Relaxed structures: CsPdO6I

One point defect at a time was put into CsPdO6I: O vacancy; Cs interstitial; Kr interstitial. The perfect cell has 27 atoms. Its lattice was held, and the atoms relaxed.

CsPdO6I (P312), relaxed in WC (SIESTA):
{"group": "P312", "cell": {"a": 5.231, "c": 6.675}, "sites": [["Cs", "1a", 0, 0, 0], ["I", "1f", "2/3", "1/3", 0.5], ["O", "6l", 0.3719, 0.0025, 0.6659], ["Pd", "1d", "1/3", "2/3", 0.5]]}

A neutral O vacancy in CsPdO6I (P312), 27-atom cell, relaxed in r2SCAN (our DFT code):
26
Lattice="5.159 0 6.8632 -2.5795 4.4678 6.8632 -2.5795 -4.4678 6.8632" pbc="T T T"
O -0.913 -1.658 4.513
O -1.012 1.616 4.504
Cs -0.016 -0.043 6.913
O -1.598 -2.83 9.214
O 3.224 0.064 9.208
O 1.059 1.64 9.158
O -1.717 2.793 9.219
O 0.864 -1.741 9.261
O -1.878 0.091 9.272
Pd -0.021 3.011 10.24
I -0.004 -3.089 10.296
Pd -2.558 -1.486 10.32
Pd 2.558 -1.493 10.305
I -2.589 1.506 10.327
I 2.586 1.505 10.274
O 1.895 0.093 11.35
O 1.672 2.803 11.324
O 1.603 -2.878 11.374
O -0.918 -1.733 11.405
O -3.216 0.082 11.408
O -1.042 1.739 11.412
Cs -5.098 -0.016 13.736
Cs 0.032 -0.006 13.698
O -1.92 0.048 15.934
O 0.921 -1.681 16.083
O 1.008 1.609 16.115

A neutral O vacancy in CsPdO6I (P312), 27-atom cell, relaxed in PBEsol (our DFT code):
26
Lattice="5.1642 0 6.7731 -2.5821 4.4723 6.7731 -2.5821 -4.4723 6.7731" pbc="T T T"
O -0.924 -1.647 4.471
O -0.997 1.624 4.468
Cs -0.031 -0.052 6.836
O 1.065 1.659 9.002
O -1.608 -2.826 9.083
O 0.879 -1.741 9.123
O -1.879 0.075 9.137
O 3.225 0.05 9.065
O -1.706 2.794 9.072
I 2.595 1.509 10.139
Pd -0.023 2.994 10.095
I -0.001 -3.098 10.173
Pd -2.556 -1.487 10.19
Pd 2.56 -1.492 10.168
I -2.598 1.507 10.192
O 1.627 -2.868 11.246
O 1.894 0.081 11.215
O 1.654 2.809 11.19
O -0.925 -1.719 11.275
O -3.222 0.067 11.281
O -1.032 1.755 11.282
Cs 0.019 -0.012 13.519
Cs -5.105 -0.007 13.558
O -1.928 0.028 15.708
O 0.942 -1.673 15.857
O 0.993 1.617 15.884

A neutral Cs interstitial in CsPdO6I (P312), 27-atom cell, spin-polarized, relaxed in r2SCAN (our DFT code):
{"group": "R32", "cell": {"a": 8.936, "c": 20.589}, "sites": [["Cs", "3b", 0, 0, 0.5], ["Cs", "9e", 0, 0.6023, 0.5], ["I", "9d", 0, 0.3323, 0], ["O", "18f", 0.0828, 0.2236, 0.2775], ["O", "18f", 0.0829, 0.2141, 0.9478], ["O", "18f", 0.0917, 0.2202, 0.6169], ["Pd", "3a", 0, 0, 0], ["Pd", "6c", 0, 0, 0.329]]}

A neutral Cs interstitial in CsPdO6I (P312), 27-atom cell, spin-polarized, relaxed in PBEsol (our DFT code):
{"group": "R32", "cell": {"a": 8.945, "c": 20.319}, "sites": [["Cs", "3b", 0, 0, 0.5], ["Cs", "9e", 0, 0.6066, 0.5], ["I", "9d", 0, 0.3326, 0], ["O", "18f", 0.0818, 0.213, 0.9464], ["O", "18f", 0.0831, 0.2212, 0.2767], ["O", "18f", 0.0914, 0.2177, 0.6162], ["Pd", "3a", 0, 0, 0], ["Pd", "6c", 0, 0, 0.329]]}

A neutral Cs interstitial in CsPdO6I (P312), 27-atom cell, spin-polarized, relaxed in WC (SIESTA) (doubtful):
{"group": "R32", "cell": {"a": 9.061, "c": 20.025}, "sites": [["Cs", "3b", 0, 0, 0.5], ["Cs", "9e", 0, 0.6122, 0.5], ["I", "9d", 0, 0.3323, 0], ["O", "18f", 0.0799, 0.2058, 0.9435], ["O", "18f", 0.083, 0.2139, 0.2728], ["O", "18f", 0.0975, 0.2105, 0.6167], ["Pd", "3a", 0, 0, 0], ["Pd", "6c", 0, 0, 0.3267]]}

A neutral Kr interstitial in CsPdO6I (P312), 27-atom cell, relaxed in r2SCAN (our DFT code):
{"group": "R32", "cell": {"a": 8.936, "c": 20.589}, "sites": [["Cs", "9e", 0, 0.6251, 0.5], ["I", "9d", 0, 0.3325, 0], ["Kr", "3b", 0, 0, 0.5], ["O", "18f", 0.0802, 0.2135, 0.9469], ["O", "18f", 0.0852, 0.2205, 0.2792], ["O", "18f", 0.0935, 0.2193, 0.6185], ["Pd", "3a", 0, 0, 0], ["Pd", "6c", 0, 0, 0.3302]]}

A neutral Kr interstitial in CsPdO6I (P312), 27-atom cell, relaxed in PBEsol (our DFT code):
{"group": "R32", "cell": {"a": 8.945, "c": 20.319}, "sites": [["Cs", "9e", 0, 0.6287, 0.5], ["I", "9d", 0, 0.3325, 0], ["Kr", "3b", 0, 0, 0.5], ["O", "18f", 0.0799, 0.2118, 0.9458], ["O", "18f", 0.0852, 0.219, 0.2781], ["O", "18f", 0.0938, 0.2177, 0.6179], ["Pd", "3a", 0, 0, 0], ["Pd", "6c", 0, 0, 0.3299]]}
